TaNbMoRh (F-43m)

The starting structure is a calculated one from the Alexandria database (agm001391429).

How was it computed?
Structure relaxed by r2SCAN in our DFT code. Relaxed separately: PBEsol (our DFT code).

Computing times, on virtual CPUs of a shared AMD EPYC server
Method | k-points | One run
r2SCAN (our DFT code) | 10×10×10 | 29 s on 1 CPU
PBEsol (our DFT code) | 10×10×10 | 24 s on 1 CPU
MS2 (GPAW) | 10×10×10 | not given
mBEEF (VASP) | 10×10×10 | not given
HSE06 (our DFT code) | 8×8×8 | 34 s on 4 CPUs
RPA@r2SCAN (VASP) | n/a | not given
PBEsol+DMFT (w2dynamics) | 16×16×16 | not given
One run is the wall time to compute the 4-atom cell from scratch, at fixed geometry with those k-points, plus any analysis of its bands, orbitals and charges, which differs between methods. The RPA's time for a cell covers about twenty starts of its program, on the primitive cell and several k-meshes, which count as one run. DMFT's k-points and times are for primitive cells, which can have fewer atoms, and one run covers its bands and all the iterations of its loop.

The plasma energy is the unscreened one, from the bands' slopes on the Fermi surface, which was sampled on a fine grid of its own, and not on the k-mesh. It is not the plasmon's energy, which is shifted by transitions between bands. Among metals that have been measured, Drude fits to optical data mostly come within 10% of such values for simple and noble metals. They are up to about 40% lower for transition metals and their compounds, and lower still for strongly correlated ones. Spin-orbit coupling can matter with Ta: in tests on metals with 5d elements, it lowered the plasma energy by 5% typically and 17% at most. The resistivity is only the part that phonons cause in a perfect, ordered crystal, by the Boltzmann equation with harmonic phonons and no thermal expansion. In tests, half of 74 compounds measured 1.1 to 2 times r2SCAN's value, or 1.2 to 2.1 times PBEsol's, in part from their defects. A quarter measured more, carbides often several times as much, and a few about a third less than was computed. Spin-orbit coupling is left out, and can matter with Ta: in tests with Ta, W, Re, Ir and Pt, leaving it out put the resistivity 4 to 36% low. With a mean free path under about 3 nm a real metal's resistivity begins to saturate. That is left out, and may be why PBEsol puts titanium's and vanadium's about 25% high. Vanadium's is 60% high in r2SCAN, which makes its coupling too strong.

What does the calculation predict?
Property | r2SCAN | PBEsol
Formation energy (eV/atom) | −0.280 | −0.252
Volume per atom (Å³) | 16.25 | 15.94
Resistivity from phonons at 300 K (mean over directions), in μΩ cm | 37.8 | 36.8
Drude plasma energy (mean over directions), in eV | 5.28 | 5.33

It has no band gap in r2SCAN, and the states at the Fermi level are mainly Nb d, Rh d and Ta d. It has none in HSE06 either. The hybrid sX-LDA in the program VASP has no result, as it failed a test of convergence. Dynamical mean-field theory (PBEsol+DMFT in w2dynamics; U = 3.2 eV and J = 0.53 eV on Mo d; U = 3 eV and J = 0.48 eV on Nb d; U = 4.5 eV and J = 0.67 eV on Rh d) describes the paramagnet at 600 K. Such results depend on U and J. The paramagnet is a Fermi liquid. It has a mass enhancement of 1.1 and no large unscreened d moment.

What is known of its stability?
At 0 K, r2SCAN finds no imaginary vibration in a supercell of 256 atoms. The RPA's numerical error is about 5 meV per atom in a crystal with a clear gap and 15 in one without, or at times three times that, so it doesn't resolve smaller differences. In RPA@r2SCAN (VASP), at the r2SCAN geometry, this crystal's formation energy from the elements is −0.260 eV/atom.

Where are the atoms?
The crystal is cubic (F-43m). Its primitive cell in extended XYZ format, in Å:
4
Lattice="0 3.1911 3.1911 3.1911 0 3.1911 3.1911 3.1911 0" pbc="T T T"
Nb 3.191 3.191 3.191
Mo 4.787 4.787 4.787
Rh 1.596 1.596 1.596
Ta 0 0 0